Relaxed structures: Co

In pure Co, every Co atom was replaced by Ni, Cu, Ag or In. Each began in the structure of Co, and the atoms and the lattice relaxed within its symmetry.

Co (Fm-3m), spin-polarized, relaxed in optB86b-vdW (VASP):
{"group": "Fm-3m", "cell": {"a": 3.486}, "sites": [["Co", "4a", 0, 0, 0]]}

Ni (Fm-3m), spin-polarized, relaxed in optB86b-vdW (VASP):
{"group": "Fm-3m", "cell": {"a": 3.49}, "sites": [["Ni", "4a", 0, 0, 0]]}

Cu (Fm-3m), relaxed in optB86b-vdW (VASP):
{"group": "Fm-3m", "cell": {"a": 3.598}, "sites": [["Cu", "4a", 0, 0, 0]]}

Ag (Fm-3m), relaxed in optB86b-vdW (VASP):
{"group": "Fm-3m", "cell": {"a": 4.09}, "sites": [["Ag", "4a", 0, 0, 0]]}

In (Fm-3m), relaxed in PBE (Quantum ESPRESSO):
{"group": "Fm-3m", "cell": {"a": 4.784}, "sites": [["In", "4a", 0, 0, 0]]}

In (Fm-3m), relaxed in optB86b-vdW (VASP):
{"group": "Fm-3m", "cell": {"a": 4.736}, "sites": [["In", "4a", 0, 0, 0]]}

In (Fm-3m), relaxed in r2SCAN (GPAW):
{"group": "Fm-3m", "cell": {"a": 4.712}, "sites": [["In", "4a", 0, 0, 0]]}
